Relaxed structures: Li2NbBiO6

In Li2NbBiO6, every Li atom was replaced by H, Na or K. Each began in the structure of Li2NbBiO6, and the atoms and the lattice relaxed within its symmetry.

H2NbBiO6 (R-3), unstable to distortion according to a learned potential, relaxed in PBEsol (VASP):
{"group": "R-3", "cell": {"a": 4.736, "c": 14.668}, "sites": [["Bi", "3b", 0, 0, 0.5], ["H", "6c", 0, 0, 0.2518], ["Nb", "3a", 0, 0, 0], ["O", "18f", 0.0172, 0.3104, 0.7467]]}
